Hexagonal AgAuYTlO4 from first principles

AgAuYTlO4 was derived from AgAuIn2O4 (P-6m2; itself made from AgAlO2 by substitution) by replacing In by Y, then making a 2 + 2 superlattice of Y and Tl (0001) planes.

We optimised the atoms and lattice with plane-wave PBEsol, keeping the symmetry. For comparison we relaxed it with the machine-learned potential SevenNet-0.

Computing times, on virtual CPUs of a shared Intel Xeon (Granite Rapids) server
Method | k-points | One run
PBEsol | 11×11×2 | 5.2 min on 1 CPU
HSE03 | 6×6×1 | 3.7 min on 2 CPUs
SevenNet-0 | n/a | under 1 s on 1 CPU
One run is the wall time to compute the 16-atom cell from scratch, at fixed geometry with those k-points, plus any analysis of its bands, orbitals and charges, which differs between methods.

The density of states is a broadened average over interpolated bands, and can be 20% or more from the value at the Fermi level itself. The orbitals' densities at the program's own Fermi level add up to more than the PBEsol density of states. Two such values in three are over 10% too low, and some by half.

Property | Method and value
Formation energy (eV/atom) | PBEsol gives −1.369, SevenNet-0 gives −1.387
Volume per atom (Å³) | PBEsol gives 16.20, SevenNet-0 gives 17.14
Bulk modulus (GPa) | SevenNet-0 gives 95
Density of states within 0.4 eV of E_F (states/eV per atom) | PBEsol gives 0.11

It has no band gap in PBEsol.

At 0 K, SevenNet-0 finds no imaginary vibration in a supercell of 64 atoms.

The crystal is hexagonal, P-6m2 (No. 187), with a = 3.483 Å, c = 24.671 Å. Its sites are O 2h (1/3, 2/3, 0.0813), 2h (1/3, 2/3, 0.4189), 2i (2/3, 1/3, 0.3296), 2i (2/3, 1/3, 0.1641); Ag 2i (2/3, 1/3, 0.2467); Tl 2g (0, 0, 0.3738); Y 2g (0, 0, 0.1224); Au 1c (1/3, 2/3, 0), 1d (1/3, 2/3, 1/2).